Hexagonal TiAu2 from first principles

TiAu2 was derived from NbAu2 (P6/mmm) by replacing Nb by Ti.

Method
Structure relaxed by PBEsol in the program GPAW. Relaxed separately: the machine-learned potential MACE-MPA-0.

Computing times, on virtual CPUs of a shared Intel Xeon server
Method | k-points | One run
PBEsol (GPAW) | 9×9×13 | 39 s on 2 CPUs
r2SCAN (VASP) | 9×9×13 | not given
OFR2 (VASP) | 9×9×13 | not given
RPA@r2SCAN (VASP) | n/a | not given
MACE-MPA-0 | n/a | under 1 s on 1 CPU
PBEsol+DMFT (w2dynamics) | 22×16×16 | not given
One run is the wall time to compute the 3-atom cell from scratch, at fixed geometry with those k-points, plus any analysis of its bands, orbitals and charges, which differs between methods. The RPA's time for a cell covers about twenty starts of its program, on the primitive cell and several k-meshes, which count as one run. DMFT's k-points and times are for primitive cells, which can have fewer atoms, and one run covers its bands and all the iterations of its loop.

The Fermi velocity is from interpolated bands, which at times puts it 10 to 20% too low. The density of states is a broadened average over interpolated bands, and can be 20% or more from the value at the Fermi level itself.

Structure
data_TiAu2
_symmetry_space_group_name_H-M 'P6/mmm'
_symmetry_Int_Tables_number 191
_cell_length_a 4.611
_cell_length_b 4.611
_cell_length_c 2.732
_cell_angle_alpha 90
_cell_angle_beta 90
_cell_angle_gamma 120
loop_
_atom_site_label
_atom_site_fract_x
_atom_site_fract_y
_atom_site_fract_z
Ti1 0 0 0
Au1 0.3333 0.6667 0.5

Stability
At 0 K, PBEsol finds no imaginary vibration at the zone centre, though local-orbital PBEsol in the program SIESTA finds a vibration that is very soft or unstable. The RPA's numerical error is about 5 meV per atom in a crystal with a clear gap and 15 in one without, or at times three times that, so it doesn't resolve smaller differences. In RPA@r2SCAN (VASP), at the PBEsol geometry and so with some strain energy, this crystal's formation energy from the elements is −0.269 eV/atom.

Properties
Property | PBEsol | MACE-MPA-0
Formation energy (eV/atom) | −0.345 | −0.281
Volume per atom (Å³) | 16.77 | 17.28
Bulk modulus (GPa) | 174 | 144
Density of states at E_F (states/eV per atom) | 0.69 | n/a
Shear modulus (GPa) | 43 | 36
Debye temperature from elasticity (K) | 225 | 209
Highest phonon at Γ (cm⁻¹) | 179 | 178
Mean Fermi velocity (10⁵ m/s) | 4.4 | n/a

It has no band gap in PBEsol, and the states at the Fermi level are mainly Ti d. Dynamical mean-field theory (PBEsol+DMFT in w2dynamics; U = 3.7 eV and J = 0.57 eV on Ti d) describes the paramagnet at 600 K. Such results depend on U and J. The paramagnet is a Fermi liquid. It has a mass enhancement of 1.2 and no large unscreened d moment.